Relaxed structures: Ta2NbN3

The Nb and Ta atoms of Ta2NbN3 were arranged in different patterns on the sites that they share. All patterns used one cell of 12 atoms with 6 of these sites, and the atoms and the lattice relaxed.

Ta2NbN3 (Imm2), Imm2 order with 50% unlike pairs, relaxed in PBEsol (VASP):
{"group": "Imm2", "cell": {"a": 2.928, "b": 17.208, "c": 5.073}, "sites": [["N", "4d", 0, 0.0834, 0.3351], ["N", "4d", 0, 0.2498, 0.3333], ["N", "4d", 0, 0.417, 0.3315], ["Nb", "4d", 0, 0.1665, 0.9992], ["Ta", "2a", 0, 0, 0], ["Ta", "2b", 0, 0.5, 0.9999], ["Ta", "4d", 0, 0.3331, 0.0009]]}

Ta2NbN3 (Imm2), Imm2 order with 50% unlike pairs, relaxed in PBE (CP2K):
{"group": "Imm2", "cell": {"a": 2.947, "b": 17.309, "c": 5.106}, "sites": [["N", "4d", 0, 0.0824, 0.6698], ["N", "4d", 0, 0.2505, 0.6666], ["N", "4d", 0, 0.4168, 0.6636], ["Nb", "4d", 0, 0.3336, 0.001], ["Ta", "2a", 0, 0, 0.0001], ["Ta", "2b", 0, 0.5, 0.0002], ["Ta", "4d", 0, 0.1669, 0.9989]]}

Ta2NbN3 (Imm2), Imm2 order with 42% unlike pairs, relaxed in PBEsol (VASP):
{"group": "Imm2", "cell": {"a": 2.929, "b": 17.207, "c": 5.073}, "sites": [["N", "2a", 0, 0, 0.6721], ["N", "2b", 0, 0.5, 0.6648], ["N", "4d", 0, 0.1668, 0.6703], ["N", "4d", 0, 0.3332, 0.6667], ["Nb", "4d", 0, 0.4169, 0.0026], ["Ta", "4d", 0, 0.0835, 0.001], ["Ta", "4d", 0, 0.2504, 0.0018]]}

Ta2NbN3 (Imm2), Imm2 order with 42% unlike pairs, relaxed in PBE (CP2K):
{"group": "Imm2", "cell": {"a": 2.947, "b": 17.305, "c": 5.107}, "sites": [["N", "2a", 0, 0, 0.6621], ["N", "2b", 0, 0.5, 0.6748], ["N", "4d", 0, 0.1671, 0.6654], ["N", "4d", 0, 0.3326, 0.6716], ["Nb", "4d", 0, 0.0831, 0.0029], ["Ta", "4d", 0, 0.2496, 0.0019], ["Ta", "4d", 0, 0.4165, 0.0007]]}

Ta2NbN3 (P-6m2), relaxed in PBE (CP2K):
{"group": "P-6m2", "cell": {"a": 2.947, "c": 8.657}, "sites": [["N", "1a", 0, 0, 0], ["N", "2g", 0, 0, 0.3309], ["Nb", "1f", "2/3", "1/3", 0.5], ["Ta", "2i", "2/3", "1/3", 0.1666]]}
